Computed properties of Rh2SiGe (Pmc21)

This crystal was derived from RhGe (Pnma) by making a 1 + 1 superlattice of Ge and Si (010) planes.

Method
We optimised the atoms and lattice with plane-wave r2SCAN in our DFT code, keeping the symmetry. For comparison we relaxed it with the machine-learned potential SevenNet-0.

Computing times, on virtual CPUs of a shared Intel Xeon (Granite Rapids) server
Method | k-points | One run
r2SCAN (our DFT code) | 11×6×6 | 3.5 min on 2 CPUs
r2SCAN (VASP) | 11×6×6 | not given
SCAN (VASP) | 11×6×6 | not given
SevenNet-0 | n/a | under 1 s on 1 CPU
One run is the wall time to compute the 8-atom cell from scratch, at fixed geometry with those k-points, plus any analysis of its bands, orbitals and charges, which differs between methods.

The density of states is a broadened average over interpolated bands, and can be 20% or more from the value at the Fermi level itself.

Structure
The crystal is orthorhombic (Pmc21). Its primitive cell in JSON:
{"lattice_angstrom": [[0.0, 0.0, -3.1693], [0.0, -5.6132, 0.0], [-6.4485, 0.0, 0.0]], "species": ["Si", "Si", "Ge", "Ge", "Rh", "Rh", "Rh", "Rh"], "fractional": [[0.25, 0.1899, 0.5604], [0.25, 0.6899, 0.9396], [0.75, 0.8139, 0.4407], [0.75, 0.3139, 0.0593], [0.25, 0.9993, 0.1978], [0.75, 0.9969, 0.7936], [0.25, 0.4993, 0.3022], [0.75, 0.4969, 0.7064]]}

Properties
Property | r2SCAN | SevenNet-0
Formation energy (eV/atom) | −0.683 | −0.689
Volume per atom (Å³) | 14.34 | 14.72
Bulk modulus (GPa) | n/a | 159
Density of states within 0.4 eV of E_F (states/eV per atom) | 0.35 | n/a

It has no band gap in r2SCAN, and the states at the Fermi level are mainly Rh d.

Stability
At 0 K, SevenNet-0 finds no imaginary vibration in a supercell of 16 atoms.